Monoclinic Cd7SSe6 from first principles

Cd7SSe6 was built from Ge7SSe6 (C2/m; itself made from GeSe by substitution) by replacing Ge by Cd.

How was it computed?
Structure relaxed by r2SCAN in the program VASP. Also run on that structure: the hybrid HSE06 (VASP). Relaxed separately: PBEsol (GPAW) and the machine-learned potential PET-OMAD-S.

Computing times, on virtual CPUs of a shared Intel Xeon server
Method | k-points | One run
r2SCAN (VASP) | 8×8×4 | not given
r2SCAN (GPAW) | 8×8×4 | 19 min on 8 CPUs
PBEsol (GPAW) | 8×8×4 | 6.5 min on 8 CPUs
TM (VASP) | 8×8×4 | not given
HSE06 (VASP) | 5×5×2 | not given
PET-OMAD-S | n/a | under 1 s on 1 CPU
One run is the wall time to compute the 14-atom cell from scratch, at fixed geometry with those k-points, plus any analysis of its bands, orbitals and charges, which differs between methods.

The formation energy's elemental references include the S8 molecule. The density of states is a broadened average over interpolated bands, and can be 20% or more from the value at the Fermi level itself.

What does the calculation predict?
Property | Method and value
Band gap (eV) | r2SCAN gives 0.06, HSE06 gives 0.43, PBEsol gives 0.00
Formation energy (eV/atom) | r2SCAN gives −0.653, PBEsol gives −0.479, PET-OMAD-S gives −0.479
Volume per atom (Å³) | r2SCAN gives 22.73, PBEsol gives 21.84, PET-OMAD-S gives 21.96
Bulk modulus (GPa) | PET-OMAD-S gives 69
Density of states within 0.4 eV of E_F (states/eV per atom) | PBEsol gives 0.30

What is known of its stability?
At 0 K, PET-OMAD-S finds no imaginary vibration in a supercell of 28 atoms.

Where are the atoms?
Monoclinic, C2/m (No. 12), with a = 17.457 Å, b = 4.004 Å, c = 9.818 Å, β = 112.0°
S 2b (0, 1/2, 0)
Cd 4i (0.3598, 0, 0.068), 4i (0.0684, 0, 0.204), 4i (0.2134, 0, 0.640), 2d (0, 1/2, 1/2)
Se 4i (0.0713, 0, 0.720), 4i (0.3591, 0, 0.571), 4i (0.2129, 0, 0.144)